Relaxed structures from a DFT study of interstitial Ta in ZnTe (F-43m)

They can include metastable forms and reference structures, such as a clean host or a free molecule. Learned potentials proposed many of the starting structures, and made any amorphous part.

A periodic cell (TaTe27Zn27, charge +3, net moment 2 μB), relaxed in r2SCAN+rVV10:
55
Lattice="9.1221 0 -9.1221 0 9.1221 -9.1221 9.1221 9.1221 0" pbc="T T T"
Te 10.629 10.64 -16.736
Te 13.705 13.66 -16.706
Te 16.729 16.73 -16.729
Te 10.652 7.595 -13.679
Te 7.596 10.646 -13.671
Te 13.683 10.716 -13.684
Te 10.651 13.662 -13.664
Ta 13.684 13.655 -13.686
Te 16.713 13.66 -13.705
Te 13.684 16.705 -13.683
Zn 9.107 9.108 -12.218
Zn 6.18 6.189 -12.072
Zn 11.999 12.081 -12
Te 10.653 4.566 -10.653
Te 13.68 7.592 -10.655
Te 13.662 13.664 -10.658
Te 7.648 7.621 -10.594
Te 10.586 10.548 -10.586
Te 4.572 10.647 -10.649
Te 16.732 10.642 -10.634
Te 7.598 13.668 -10.645
Te 10.635 16.73 -10.639
Zn 9.12 0.006 -9.123
Zn 6.129 3.002 -9.088
Zn 9.123 6.018 -9.122
Zn 2.98 6.139 -9.085
Zn 6.021 9.107 -9.138
Zn 12.224 9.108 -9.108
Zn 9.124 12.201 -9.124
Te 10.599 7.619 -7.652
Te 7.659 10.547 -7.665
Te 7.591 4.566 -7.593
Te 4.564 7.594 -7.592
Te 13.672 10.646 -7.596
Te 10.644 13.667 -7.601
Zn 12.065 6.193 -6.167
Zn 6.251 12.074 -6.241
Zn 6.14 0.052 -6.137
Zn 9.09 3.001 -6.127
Zn 3.053 3.062 -6.07
Zn 0.038 6.137 -6.139
Zn 6.068 6.078 -6.067
Zn 2.991 9.115 -6.129
Zn 9.14 9.107 -6.029
Te 4.561 4.558 -4.561
Te 7.591 7.595 -4.567
Te 10.647 10.645 -4.575
Zn 6.071 3.062 -3.05
Zn 3.055 6.077 -3.054
Zn 2.984 0.051 -2.983
Zn 0.035 3 -2.994
Zn 9.085 6.138 -2.982
Zn 6.133 9.111 -2.991
Zn 2.995 3.002 -0.03
Zn 6.143 6.138 -0.035

A periodic cell (TaTe27Zn27, charge +1, net moment 2 μB), relaxed in r2SCAN+rVV10:
55
Lattice="9.1221 0 -9.1221 0 9.1221 -9.1221 9.1221 9.1221 0" pbc="T T T"
Zn 15.218 15.22 -18.238
Te 10.633 10.631 -16.729
Te 13.696 13.65 -16.699
Te 16.725 16.725 -16.727
Zn 12.149 9.134 -15.219
Zn 9.13 12.144 -15.215
Te 10.648 7.596 -13.683
Te 7.609 10.656 -13.674
Te 13.682 10.68 -13.69
Te 16.761 13.643 -13.721
Te 10.669 13.651 -13.667
Ta 13.691 13.72 -13.674
Te 13.673 16.865 -13.687
Zn 6.081 6.177 -12.171
Zn 9.094 9.094 -12.194
Zn 15.219 9.137 -12.154
Zn 12.06 12.068 -12.03
Te 10.653 4.546 -10.648
Te 7.598 7.566 -10.645
Te 13.685 7.593 -10.648
Te 10.589 10.554 -10.602
Te 16.727 10.633 -10.636
Te 4.567 10.653 -10.637
Te 13.643 13.646 -10.61
Te 7.604 13.68 -10.642
Te 10.639 16.723 -10.642
Zn 6.05 9.095 -9.151
Zn 6.101 3.016 -9.112
Zn 9.113 6.03 -9.131
Zn 3.012 6.112 -9.106
Zn 12.195 9.102 -9.105
Zn 3.023 12.14 -9.115
Zn 9.123 12.18 -9.126
Zn 9.12 18.239 -9.123
Te 7.643 10.557 -7.659
Te 7.597 4.547 -7.59
Te 4.562 7.596 -7.596
Te 10.617 7.584 -7.632
Te 13.672 10.649 -7.606
Te 10.639 13.673 -7.606
Zn 6.22 12.075 -6.187
Zn 6.129 0.059 -6.127
Zn 3.043 3.059 -6.079
Zn 0.014 6.111 -6.109
Zn 6.081 6.083 -6.078
Zn 12.148 6.237 -6.094
Zn 9.142 9.103 -6.058
Te 4.561 4.558 -4.563
Te 7.601 7.595 -4.564
Te 10.634 10.65 -4.577
Zn 2.985 0.063 -2.994
Zn 0.009 3.011 -3.019
Zn 6.079 3.06 -3.04
Zn 3.045 6.082 -3.042
Zn 9.128 6.1 -3.029

A periodic cell (TaTe27Zn27, charge -1), relaxed in r2SCAN+rVV10:
55
Lattice="9.1221 0 -9.1221 0 9.1221 -9.1221 9.1221 9.1221 0" pbc="T T T"
Te 13.713 13.693 -16.783
Te 10.646 10.647 -16.717
Te 16.732 16.737 -16.728
Zn 12.161 9.133 -15.203
Zn 9.141 12.167 -15.18
Te 10.637 7.588 -13.699
Te 7.604 10.638 -13.682
Te 13.701 10.585 -13.69
Te 10.584 13.717 -13.657
Ta 13.676 13.689 -13.678
Te 16.774 13.693 -13.699
Te 13.674 16.807 -13.683
Zn 6.07 6.105 -12.168
Zn 12.157 6.096 -12.156
Zn 9.117 9.109 -12.177
Zn 15.212 9.13 -12.156
Zn 6.085 12.167 -12.16
Zn 12.136 12.145 -12.125
Zn 9.122 15.215 -12.134
Te 10.646 4.537 -10.653
Te 7.591 7.574 -10.659
Te 13.696 7.591 -10.638
Te 4.561 10.639 -10.643
Te 10.646 10.618 -10.648
Te 16.722 10.641 -10.641
Te 7.606 13.675 -10.64
Te 13.669 13.713 -10.574
Te 10.633 16.74 -10.631
Zn 9.126 0.024 -9.116
Zn 9.117 6.06 -9.129
Zn 6.07 9.107 -9.134
Zn 12.176 9.109 -9.114
Zn 3.055 12.158 -9.11
Zn 9.129 12.165 -9.127
Zn 15.187 12.156 -9.134
Zn 6.113 15.205 -9.114
Zn 12.131 15.207 -9.121
Te 7.595 4.539 -7.596
Te 4.549 7.595 -7.604
Te 10.647 7.571 -7.603
Te 7.61 10.613 -7.615
Te 13.68 10.637 -7.604
Te 10.637 13.673 -7.605
Zn 6.087 0.006 -6.089
Zn 3.041 3.045 -6.083
Zn 6.088 6.096 -6.088
Zn 12.165 6.101 -6.09
Zn 9.134 9.109 -6.072
Zn 6.121 12.13 -6.116
Zn 9.11 15.194 -6.107
Te 4.56 4.561 -4.561
Te 7.604 7.597 -4.555
Te 10.642 10.638 -4.565
Zn 9.107 12.15 -3.058
Zn 3.026 0.011 -3.031

A periodic cell (TaTe27Zn27, charge +5), relaxed in r2SCAN+rVV10:
55
Lattice="9.1221 0 -9.1221 0 9.1221 -9.1221 9.1221 9.1221 0" pbc="T T T"
Te 10.731 10.617 -16.704
Te 13.718 13.636 -16.73
Te 16.729 16.622 -16.717
Te 10.666 7.56 -13.658
Te 13.72 10.604 -13.7
Te 16.748 13.644 -13.699
Te 10.657 13.667 -13.669
Te 13.694 16.708 -13.671
Te 7.623 10.617 -13.588
Zn 9.191 9.058 -12.154
Ta 12.174 15.185 -12.153
Zn 6.355 6.107 -12.148
Zn 12.183 11.923 -12.143
Te 13.671 7.553 -10.656
Te 16.725 10.608 -10.723
Te 10.657 4.541 -10.645
Te 7.643 7.633 -10.574
Te 10.628 10.604 -10.604
Te 4.615 10.652 -10.585
Te 7.598 13.637 -10.605
Te 13.694 13.677 -10.632
Te 10.654 16.709 -10.634
Zn 12.165 3.075 -9.151
Zn 9.182 6.053 -9.156
Zn 12.182 9.054 -9.165
Zn 6.124 9.153 -9.077
Zn 9.133 12.149 -9.103
Zn 8.874 0.246 -8.854
Zn 6.337 2.77 -8.874
Zn 3.055 6.107 -8.85
Te 7.608 4.61 -7.597
Te 4.626 7.633 -7.558
Te 10.609 7.622 -7.621
Te 13.612 10.611 -7.602
Te 7.619 10.661 -7.585
Te 10.628 13.644 -7.575
Zn 6.351 0.245 -6.324
Zn 8.89 2.785 -6.311
Zn 12.182 6.099 -6.32
Zn 9.111 9.137 -6.097
Zn 6.099 12.149 -6.073
Zn 3.057 3.073 -6.032
Zn 0.056 6.077 -6.026
Zn 6.048 6.052 -6.023
Zn 3.045 9.06 -6.014
Te 7.587 7.621 -4.599
Te 10.612 10.647 -4.594
Te 4.562 4.542 -4.544
Zn 3.055 0.263 -3.027
Zn 0.049 3.073 -3.03
Zn 6.052 3.075 -3.033
Zn 3.045 6.046 -3.036
Zn 8.886 6.098 -3.023
Zn 6.036 9.05 -3.028
Zn 6.042 6.071 -0.04

A periodic cell (TaTe27Zn27, net moment 1 μB), relaxed in r2SCAN+rVV10:
55
Lattice="9.1221 0 -9.1221 0 9.1221 -9.1221 9.1221 9.1221 0" pbc="T T T"
Zn 12.165 12.166 -18.236
Te 13.758 13.653 -16.763
Te 10.641 10.658 -16.724
Te 16.735 16.745 -16.733
Zn 12.167 9.174 -15.197
Zn 9.126 12.162 -15.201
Te 10.652 7.596 -13.704
Te 7.605 10.645 -13.682
Te 13.688 10.728 -13.687
Ta 13.678 13.727 -13.688
Te 16.77 13.655 -13.749
Te 13.687 16.853 -13.678
Te 10.591 13.657 -13.614
Zn 6.077 6.105 -12.169
Zn 12.167 6.095 -12.164
Zn 9.094 9.083 -12.196
Zn 15.203 9.172 -12.167
Zn 9.116 15.22 -12.116
Zn 12.031 12.128 -12.033
Te 10.652 4.551 -10.653
Te 7.587 7.547 -10.659
Te 13.706 7.595 -10.653
Te 10.607 10.538 -10.609
Te 4.561 10.646 -10.639
Te 16.725 10.656 -10.641
Te 7.61 13.665 -10.634
Te 13.617 13.657 -10.594
Te 10.63 16.747 -10.632
Zn 6.046 9.081 -9.153
Zn 9.123 0.029 -9.119
Zn 9.121 6.05 -9.124
Zn 12.198 9.084 -9.096
Zn 9.125 12.146 -9.126
Zn 15.203 12.161 -9.123
Zn 6.13 15.217 -9.124
Zn 12.114 15.217 -9.117
Te 7.592 4.553 -7.593
Te 4.538 7.596 -7.592
Te 10.654 7.55 -7.594
Te 7.641 10.534 -7.648
Te 13.681 10.644 -7.606
Te 10.631 13.662 -7.612
Zn 6.224 12.119 -6.215
Zn 6.109 0.035 -6.108
Zn 3.042 3.051 -6.082
Zn 6.08 6.096 -6.078
Zn 12.16 6.121 -6.072
Zn 9.151 9.085 -6.052
Zn 9.127 15.215 -6.126
Te 4.562 4.558 -4.561
Te 10.637 10.645 -4.566
Te 7.593 7.598 -4.544
Zn 3.01 0.036 -3.014
Zn 6.083 3.05 -3.038
Zn 9.119 12.159 -3.043

A periodic cell (TaTe27Zn27, charge +2, net moment 3 μB), relaxed in r2SCAN+rVV10 with forces of up to 0.11 eV/Å left:
55
Lattice="9.1221 0 -9.1221 0 9.1221 -9.1221 9.1221 9.1221 0" pbc="T T T"
Te 10.634 10.634 -16.732
Te 13.689 13.678 -16.729
Te 16.727 16.726 -16.726
Te 10.646 7.592 -13.678
Te 7.599 10.641 -13.678
Te 13.684 10.632 -13.682
Te 10.641 13.678 -13.677
Ta 13.683 13.682 -13.684
Te 16.724 13.675 -13.69
Te 13.683 16.724 -13.685
Zn 9.12 9.121 -12.205
Zn 6.178 6.189 -12.067
Zn 12.058 12.066 -12.055
Te 10.648 4.561 -10.649
Te 7.649 7.633 -10.593
Te 13.676 7.591 -10.649
Te 4.567 10.642 -10.647
Te 10.599 10.586 -10.602
Te 16.732 10.636 -10.637
Te 7.598 13.671 -10.647
Te 13.678 13.675 -10.641
Te 10.639 16.727 -10.64
Zn 6.118 3.007 -9.1
Zn 9.123 6.028 -9.122
Zn 3.001 6.123 -9.099
Zn 6.036 9.121 -9.123
Zn 12.207 9.121 -9.12
Zn 9.123 12.2 -9.121
Te 10.594 7.631 -7.652
Te 7.596 4.561 -7.596
Te 4.566 7.591 -7.598
Te 7.642 10.585 -7.646
Te 13.676 10.641 -7.599
Te 10.645 13.673 -7.599
Zn 12.069 6.192 -6.178
Zn 6.189 12.066 -6.188
Zn 6.12 0.031 -6.119
Zn 9.104 3.009 -6.114
Zn 3.048 3.053 -6.074
Zn 0.024 6.122 -6.12
Zn 6.074 6.078 -6.072
Zn 3.004 9.107 -6.118
Zn 9.126 9.122 -6.04
Te 4.56 4.555 -4.562
Te 7.598 7.592 -4.569
Te 10.645 10.641 -4.568
Zn 3.004 0.03 -3.003
Zn 0.023 3.008 -3.006
Zn 6.075 3.053 -3.048
Zn 3.049 6.078 -3.05
Zn 9.098 6.124 -3
Zn 6.122 9.104 -3.002
Zn 0 0.001 0
Zn 3.007 3.008 -0.019
Zn 6.124 6.124 -0.025

A periodic cell (TaTe27Zn27, charge +4, net moment 1 μB), relaxed in r2SCAN+rVV10:
55
Lattice="9.1221 0 -9.1221 0 9.1221 -9.1221 9.1221 9.1221 0" pbc="T T T"
Te 10.624 10.614 -16.742
Te 13.696 13.663 -16.652
Te 16.724 16.724 -16.723
Te 10.655 7.591 -13.663
Te 7.599 10.657 -13.667
Te 13.684 10.684 -13.684
Ta 13.68 13.642 -13.684
Te 10.699 13.662 -13.673
Te 16.683 13.659 -13.7
Te 13.68 16.729 -13.686
Zn 9.106 9.116 -12.222
Zn 6.176 6.238 -12.091
Zn 12.02 12.027 -12.022
Te 13.667 7.59 -10.655
Te 7.591 13.666 -10.652
Te 13.663 13.658 -10.708
Te 10.651 4.564 -10.649
Te 7.653 7.63 -10.585
Te 10.578 10.563 -10.582
Te 16.734 10.621 -10.634
Te 4.574 10.656 -10.647
Te 10.642 16.723 -10.645
Zn 6.147 2.976 -9.084
Zn 9.12 6.009 -9.125
Zn 2.975 6.161 -9.065
Zn 6.016 9.117 -9.136
Zn 12.23 9.12 -9.111
Zn 9.122 12.232 -9.121
Zn 9.117 18.227 -9.127
Te 10.583 7.633 -7.666
Te 7.657 10.565 -7.668
Te 7.593 4.564 -7.595
Te 4.577 7.59 -7.588
Te 13.669 10.654 -7.598
Te 10.652 13.668 -7.595
Zn 12.069 6.258 -6.162
Zn 6.241 12.033 -6.206
Zn 6.152 0.07 -6.146
Zn 9.091 2.978 -6.144
Zn 3.058 3.065 -6.065
Zn 6.069 6.065 -6.066
Zn 0.062 6.16 -6.146
Zn 2.979 9.09 -6.14
Zn 9.135 9.121 -6.022
Te 4.56 4.56 -4.562
Te 7.591 7.59 -4.582
Te 10.647 10.653 -4.579
Zn 6.064 3.067 -3.057
Zn 3.057 6.064 -3.052
Zn 2.972 0.07 -2.973
Zn 0.043 2.975 -2.977
Zn 9.068 6.154 -2.979
Zn 6.144 9.085 -2.983
Zn 6.146 6.156 -0.051
Zn 2.979 2.979 -0.029

A periodic cell (TaTe27Zn27, net moment 1 μB), relaxed in r2SCAN+rVV10:
55
Lattice="9.1221 0 -9.1221 0 9.1221 -9.1221 9.1221 9.1221 0" pbc="T T T"
Te 10.685 10.761 -16.76
Te 13.741 13.683 -16.76
Te 16.808 16.654 -16.665
Zn 6.164 9.122 -15.216
Zn 12.219 15.21 -15.238
Zn 18.098 15.03 -15.042
Te 10.606 7.522 -13.746
Te 13.685 10.586 -13.695
Te 7.651 10.657 -13.711
Te 10.697 13.681 -13.724
Te 13.756 16.706 -13.721
Te 16.646 13.521 -13.599
Zn 9.154 9.114 -12.224
Zn 3.149 9.157 -12.23
Zn 12.162 12.143 -12.189
Zn 6.148 12.187 -12.191
Zn 9.168 15.186 -12.214
Zn 6.082 6.068 -12.146
Te 10.71 16.748 -10.791
Te 10.682 4.559 -10.691
Te 7.653 7.583 -10.697
Te 13.718 7.57 -10.659
Te 10.663 10.622 -10.661
Te 4.632 10.656 -10.688
Te 7.665 13.692 -10.675
Te 16.743 10.584 -10.641
Te 13.697 13.631 -10.645
Zn 3.174 6.141 -9.236
Zn 9.174 6.088 -9.16
Zn 6.162 9.144 -9.199
Zn 12.214 9.129 -9.153
Zn 6.119 3.016 -9.111
Zn 9.181 12.209 -9.137
Zn 6.166 15.205 -9.14
Ta 1.581 7.614 -7.654
Te 7.65 4.555 -7.65
Te 4.718 7.619 -7.632
Te 10.692 7.592 -7.637
Te 7.662 10.644 -7.643
Te 13.719 10.624 -7.604
Te 10.627 13.748 -7.554
Zn 3.109 9.17 -6.159
Zn 3.086 3.083 -6.106
Zn 9.143 3.074 -6.096
Zn 6.156 6.056 -6.106
Zn 9.174 9.127 -6.118
Zn 6.064 12.093 -6.14
Te 4.625 4.563 -4.594
Te 7.662 7.59 -4.603
Te 10.697 10.64 -4.605
Zn 3.082 6.074 -3.101
Zn 6.117 9.071 -3.07
Zn 0.066 2.971 -3.017
Zn 0.09 0.047 -0.072
Zn 3.119 3.072 -0.071

A periodic cell (TaTe27Zn27, charge -1), relaxed in r2SCAN+rVV10 with forces of up to 0.18 eV/Å left:
55
Lattice="9.1221 0 -9.1221 0 9.1221 -9.1221 9.1221 9.1221 0" pbc="T T T"
Zn 15.232 15.203 -18.211
Zn 12.079 12 -18.104
Te 13.694 13.65 -16.797
Te 16.742 16.738 -16.742
Te 10.58 10.493 -16.621
Zn 6.113 9.115 -15.185
Zn 15.168 12.202 -15.186
Zn 12.217 15.144 -15.195
Te 13.282 10.891 -14.022
Te 7.635 10.662 -13.697
Te 16.719 13.643 -13.706
Te 10.622 13.67 -13.707
Te 13.684 16.718 -13.688
Te 10.523 7.43 -13.526
Zn 14.805 8.886 -12.306
Zn 9.151 9.193 -12.151
Zn 6.13 12.174 -12.182
Zn 9.188 15.192 -12.165
Zn 15.201 15.19 -12.193
Zn 18.124 12.047 -12.149
Zn 12.145 12.251 -12.078
Zn 11.989 5.875 -11.942
Te 7.684 7.55 -10.724
Te 16.471 10.56 -10.745
Te 4.566 10.739 -10.711
Te 7.622 13.709 -10.653
Te 10.667 10.646 -10.586
Te 13.708 13.722 -10.603
Te 10.645 16.76 -10.644
Te 10.491 4.345 -10.494
Te 13.559 7.483 -10.523
Zn 6.165 9.139 -9.405
Zn 9.067 0.161 -9.201
Zn 6.159 3.081 -9.1
Zn 9.049 6.028 -9.056
Zn 3.072 6.165 -9.122
Zn 12.202 9.147 -9.053
Zn 9.182 12.264 -9.129
Te 4.389 8.072 -7.94
Te 10.724 7.518 -7.661
Te 7.631 10.602 -7.619
Te 13.731 10.669 -7.576
Te 10.709 13.726 -7.582
Te 7.469 4.682 -7.476
Zn 9.115 3.063 -6.223
Zn 9.488 9.241 -6.217
Zn 3.16 3.13 -6.065
Zn 9.091 15.181 -6.115
Zn 5.979 6.306 -5.847
Ta 5.904 8.87 -5.759
Zn 3.857 7.809 -4.883
Te 10.769 10.785 -4.563
Te 4.554 4.58 -4.445
Te 8.146 8.006 -4.428
Zn 3.055 0.026 -3.041

A periodic cell (TaTe27Zn27, charge -1), relaxed in r2SCAN+rVV10 with forces of up to 0.19 eV/Å left:
55
Lattice="9.1221 0 -9.1221 0 9.1221 -9.1221 9.1221 9.1221 0" pbc="T T T"
Te 10.763 10.768 -16.713
Te 13.635 13.756 -16.726
Te 17.031 17.216 -16.605
Zn 9.09 6.198 -15.282
Zn 15.205 12.277 -15.302
Zn 12.2 9.169 -15.196
Zn 9.017 12.019 -15.117
Zn 11.986 15.029 -15.026
Te 13.74 10.788 -13.788
Te 10.616 7.655 -13.73
Te 7.487 10.502 -13.68
Te 16.724 13.752 -13.746
Te 13.576 16.607 -13.6
Te 10.537 13.483 -13.538
Zn 9.145 3.167 -12.217
Zn 6.226 12.178 -12.188
Zn 6.117 6.08 -12.139
Zn 9.173 9.291 -12.141
Zn 9.11 15.164 -12.09
Zn 12.18 12.047 -12.041
Te 13.47 8.037 -11.247
Te 7.621 7.632 -10.662
Te 4.595 10.691 -10.668
Te 10.771 16.695 -10.739
Te 10.656 4.611 -10.647
Te 16.782 10.62 -10.641
Te 13.724 13.656 -10.641
Te 7.505 13.794 -10.554
Te 10.71 10.582 -10.423
Zn 0.349 9.15 -9.184
Zn 9.092 12.207 -9.191
Zn 6.081 3.102 -9.073
Zn 3.102 6.087 -9.124
Zn 9.087 6.106 -9.138
Zn 15.052 6.332 -9.117
Zn 6.081 9.137 -9.145
Ta 14.819 8.889 -9.034
Zn 12.255 8.939 -8.744
Te 10.596 13.752 -7.656
Te 7.683 4.545 -7.597
Te 4.59 7.612 -7.596
Te 7.581 10.683 -7.632
Te 10.527 7.501 -7.465
Te 13.974 10.893 -7.248
Zn 13.989 7.75 -6.993
Zn 6.085 6.04 -6.114
Zn 9.055 9.153 -6.1
Zn 12.058 12.273 -6.089
Te 4.575 4.547 -4.558
Te 7.672 7.526 -4.615
Te 10.59 10.666 -4.585
Zn 6.256 9.241 -3.335
Zn 3.005 6.063 -3.156
Zn 3.068 0.102 -3.086
Zn 3.098 3.103 -0.037

A periodic cell (TaTe64Zn64, charge +3, net moment 2 μB), relaxed in r2SCAN+rVV10:
129
Lattice="-12.1628 0 12.1628 0 12.1628 12.1628 -12.1628 12.1628 0" pbc="T T T"
Zn -0.025 0.032 0.026
Zn -3.02 3.024 0.024
Zn -6.029 6.044 0.037
Zn -9.181 9.18 0.04
Zn -3.017 0.031 3.017
Zn -0.024 3.024 3.019
Zn -6.064 3.054 3.042
Zn -3.047 6.066 3.046
Zn -12.158 9.148 3.043
Zn -9.119 6.096 3.062
Zn -6.093 9.123 3.062
Zn -9.142 12.167 3.051
Te -4.569 4.569 4.57
Te -7.603 7.605 4.567
Te -10.637 10.638 4.569
Te -13.682 13.686 4.567
Zn -6.018 0.062 6.019
Zn -0.04 6.043 6.029
Zn -15.158 9.181 6.02
Zn -9.169 15.198 6.039
Zn -9.117 3.07 6.09
Zn -3.042 3.054 6.064
Zn -12.141 6.097 6.086
Zn -6.086 6.095 6.086
Zn -9.119 9.124 6.085
Zn -3.064 9.123 6.091
Zn -12.152 12.172 6.065
Zn -6.091 12.151 6.09
Te -7.602 4.571 7.602
Te -10.636 7.604 7.602
Te -4.567 7.605 7.603
Te -13.675 10.642 7.602
Te -7.602 10.64 7.602
Te -16.728 13.696 7.608
Te -10.627 13.69 7.606
Te -13.688 16.739 7.606
Zn -12.161 3.052 9.139
Zn -6.091 3.069 9.117
Zn -9.12 6.089 9.119
Zn -3.063 6.096 9.119
Zn -12.142 9.123 9.113
Zn -6.085 9.124 9.119
Zn -9.114 12.149 9.114
Zn -15.18 12.19 9.09
Zn -3.052 12.168 9.142
Zn -12.203 15.173 9.084
Zn -9.184 0.057 9.183
Zn -15.166 6.04 9.178
Zn -18.132 9.241 9.222
Zn -0.042 9.18 9.179
Zn -6.038 15.198 9.167
Zn -9.297 18.162 9.291
Te -10.636 4.567 10.636
Te -13.673 7.609 10.638
Te -7.602 7.604 10.637
Te -10.637 10.643 10.637
Te -4.568 10.638 10.637
Te -19.761 13.693 10.64
Te -13.687 13.681 10.65
Te -7.603 13.69 10.627
Te -16.728 16.73 10.64
Te -13.689 19.766 10.64
Te -16.666 10.687 10.699
Te -10.716 16.638 10.719
Zn -6.086 6.097 12.141
Zn -9.113 9.123 12.141
Zn -9.139 3.053 12.162
Zn -12.157 6.069 12.158
Zn -15.174 9.091 12.195
Zn -3.043 9.148 12.158
Zn -18.277 12.187 12.185
Zn -12.153 12.158 12.153
Zn -6.063 12.171 12.153
Zn -15.217 15.216 12.154
Zn -9.082 15.172 12.202
Zn -12.197 18.284 12.197
Te -13.683 4.567 13.683
Te -16.731 7.609 13.695
Te -10.637 7.611 13.674
Te -19.766 10.64 13.691
Te -7.602 10.641 13.676
Te -13.684 10.654 13.684
Te -22.8 13.686 13.685
Te -16.72 13.68 13.679
Te -10.649 13.682 13.687
Te -4.566 13.686 13.684
Te -19.763 16.741 13.681
Te -13.684 16.714 13.684
Te -7.605 16.74 13.688
Te -16.725 19.765 13.676
Te -10.639 19.765 13.69
Te -13.683 22.805 13.684
Zn -9.177 6.045 15.17
Zn -12.196 9.092 15.173
Zn -6.02 9.181 15.159
Zn -15.216 12.16 15.214
Zn -9.089 12.191 15.179
Zn -18.288 15.172 15.162
Zn -12.154 15.217 15.215
Zn -15.172 18.282 15.172
Te -16.65 16.634 16.65
Te -13.695 7.609 16.73
Te -16.731 10.643 16.73
Te -10.699 10.69 16.665
Te -19.766 13.69 16.741
Te -13.68 13.681 16.719
Te -7.607 13.696 16.729
Te -22.821 16.719 16.711
Te -10.64 16.73 16.728
Te -13.675 19.765 16.725
Te -16.71 22.822 16.712
Te -19.745 19.752 16.756
Zn -9.227 9.249 18.142
Zn -18.074 18.148 18.081
Zn -12.187 12.188 18.275
Zn -15.164 15.172 18.286
Te -16.747 19.75 19.747
Te -13.692 10.641 19.765
Te -16.74 13.69 19.766
Te -10.639 13.693 19.759
Te -13.677 16.738 19.763
Te -19.768 16.828 19.768
Ta -19.764 19.749 19.763
Te -22.78 19.756 19.778
Te -19.762 22.789 19.766
Te -13.685 13.686 22.801
Te -16.71 16.718 22.821
Te -19.779 19.755 22.775
Te -22.819 22.822 22.818

A periodic cell (TaTe64Zn64, charge +1, net moment 2 μB), relaxed in r2SCAN+rVV10:
129
Lattice="-12.1628 0 12.1628 0 12.1628 12.1628 -12.1628 12.1628 0" pbc="T T T"
Zn -0.015 0.018 0.015
Zn -3.029 3.034 0.013
Zn -6.056 6.053 0.015
Zn -9.151 9.157 0.012
Zn -3.029 0.015 3.03
Zn -0.014 3.033 3.029
Zn -6.071 3.055 3.038
Zn -9.121 6.092 3.046
Zn -3.04 6.079 3.045
Zn -12.161 9.133 3.042
Zn -6.087 9.124 3.047
Zn -9.131 12.166 3.047
Te -4.563 4.568 4.565
Te -7.603 7.605 4.563
Te -10.641 10.641 4.565
Te -13.683 13.686 4.564
Zn -6.03 0.066 6.032
Zn -9.122 3.061 6.085
Zn -3.035 3.058 6.074
Zn -12.157 6.094 6.082
Zn -6.082 6.093 6.083
Zn -9.121 9.127 6.082
Zn -3.046 9.125 6.087
Zn -15.193 9.156 6.056
Zn -12.156 12.171 6.075
Zn -6.083 12.162 6.086
Zn -12.163 18.221 6.064
Te -7.601 4.57 7.602
Te -10.64 7.605 7.602
Te -4.561 7.605 7.604
Te -13.677 10.643 7.599
Te -7.601 10.643 7.603
Te -16.713 13.707 7.607
Te -10.632 13.685 7.599
Te -13.683 16.732 7.605
Zn -12.169 3.057 9.132
Zn -6.085 3.061 9.122
Zn -9.122 6.088 9.123
Zn -3.046 6.093 9.123
Zn -12.159 9.124 9.118
Zn -6.082 9.127 9.121
Zn -18.234 9.226 9.12
Zn -15.207 12.163 9.105
Zn -9.118 12.163 9.121
Zn -3.043 12.164 9.131
Zn -12.196 15.17 9.1
Zn -9.179 0.063 9.174
Zn -15.189 6.049 9.152
Zn -9.225 18.157 9.267
Te -10.641 4.568 10.643
Te -13.679 7.6 10.64
Te -7.601 7.605 10.642
Te -16.725 10.639 10.643
Te -10.638 10.641 10.64
Te -4.563 10.64 10.642
Te -13.698 13.667 10.648
Te -7.593 13.686 10.634
Te -16.723 16.732 10.644
Te -13.678 19.773 10.636
Te -19.767 13.707 10.653
Te -10.703 16.649 10.697
Zn -9.13 3.061 12.173
Zn -12.158 6.084 12.165
Zn -6.081 6.096 12.158
Zn -15.202 9.109 12.165
Zn -9.118 9.126 12.159
Zn -3.041 9.133 12.161
Zn -18.267 12.167 12.158
Zn -12.161 12.157 12.159
Zn -6.072 12.169 12.16
Zn -15.211 15.208 12.16
Zn -9.098 15.177 12.189
Zn -12.182 18.267 12.181
Te -13.682 4.566 13.684
Te -16.727 7.6 13.688
Te -10.633 7.602 13.687
Te -19.768 10.643 13.688
Te -13.688 10.642 13.681
Te -7.595 10.64 13.684
Te -22.803 13.686 13.685
Te -16.725 13.668 13.671
Te -10.648 13.676 13.689
Te -4.561 13.685 13.685
Te -19.763 16.739 13.686
Te -13.684 16.719 13.683
Te -7.602 16.727 13.688
Te -16.729 19.773 13.689
Te -10.643 19.769 13.686
Te -13.684 22.805 13.684
Zn -12.177 9.106 15.191
Zn -15.21 12.161 15.206
Zn -9.1 12.178 15.195
Zn -18.272 15.174 15.173
Zn -12.16 15.211 15.209
Zn -21.307 18.223 15.208
Zn -15.187 18.267 15.186
Zn -18.232 21.307 15.217
Te -13.682 7.6 16.734
Te -16.727 10.641 16.728
Te -10.668 10.665 16.699
Te -19.77 13.683 16.734
Te -13.68 13.678 16.72
Te -7.604 13.708 16.715
Te -22.816 16.714 16.716
Te -16.675 16.653 16.666
Te -10.644 16.732 16.724
Te -13.681 19.77 16.724
Te -16.717 22.818 16.718
Te -19.759 19.743 16.763
Zn -18.105 18.158 18.148
Zn -9.152 9.282 18.226
Zn -21.301 15.218 18.229
Zn -12.172 12.179 18.264
Zn -15.18 15.181 18.27
Te -16.69 19.726 19.734
Te -19.784 22.952 19.749
Te -13.682 10.639 19.769
Te -16.731 13.684 19.772
Te -10.654 13.708 19.764
Te -13.678 16.729 19.764
Te -19.772 16.783 19.762
Te -22.771 19.738 19.774
Ta -19.753 19.807 19.779
Zn -12.151 9.145 21.295
Zn -18.234 15.226 21.292
Te -13.684 13.686 22.805
Te -16.716 16.715 22.816
Te -19.797 19.731 22.834
Te -22.815 22.819 22.816
